Ba2MgCu3Sb4 (P-4m2)

The starting structure is a calculated one from the Alexandria database (agm004529555).

VASP relaxed the cell in r2SCAN, with PBE PAW potentials (Mg, Cu, Sb, Ba_sv_GW), a 520 eV cutoff, Gaussian smearing of 0.1 eV. A copy was also relaxed with PBEsol (VASP), the machine-learned potential PET-MAD-S 1.6 and GAM (VASP).

Computing times, on virtual CPUs of a shared Intel Xeon server
Method | k-points | One run
r2SCAN (VASP) | 6×6×3 | not given
r2SCAN (GPAW) | 6×6×3 | 12 min on 8 CPUs
PBEsol (VASP) | 6×6×3 | not given
GAM (VASP) | 6×6×3 | not given
HSE06 (VASP) | 6×6×4 | not given
PET-MAD-S 1.6 | n/a | under 1 s on 1 CPU
One run is the wall time to compute the 10-atom cell from scratch, at fixed geometry with those k-points, plus any analysis of its bands, orbitals and charges, which differs between methods. HSE06 (VASP) takes its exact exchange from every second k-point along each axis.

GAM is a nonseparable gradient functional of the Minnesota family, made for molecules, including those with transition metals. The density of states is a broadened average over interpolated bands, and can be 20% or more from the value at the Fermi level itself.

{"space_group": "P-4m2 (No. 115)", "abc_angstrom": [4.738, 4.738, 11.14], "angles": [90, 90, 90], "sites": [["Mg", "1a", 0, 0, 0], ["Cu", "1b", 0.5, 0.5, 0], ["Cu", "2g", 0.5, 0, 0.3798], ["Sb", "1c", 0.5, 0.5, 0.5], ["Sb", "1d", 0, 0, 0.5], ["Sb", "2g", 0.5, 0, 0.1402], ["Ba", "2g", 0, 0.5, 0.2569]]}

Property | r2SCAN | PBEsol | PET-MAD-S 1.6 | GAM
Formation energy (eV/atom) | −0.635 | −0.564 | −0.647 | −0.230
Volume per atom (Å³) | 25.01 | 24.12 | 24.81 | 26.45
Bulk modulus (GPa) | n/a | n/a | 57 | n/a
Density of states at E_F (states/eV per atom) | 0.13 | 0.16 | n/a | 0.20

It has no band gap in r2SCAN, and the states at the Fermi level are mainly Sb p and Cu d. It has none in HSE06 either.

At 0 K, PET-MAD-S 1.6 finds no imaginary vibration in a supercell of 40 atoms.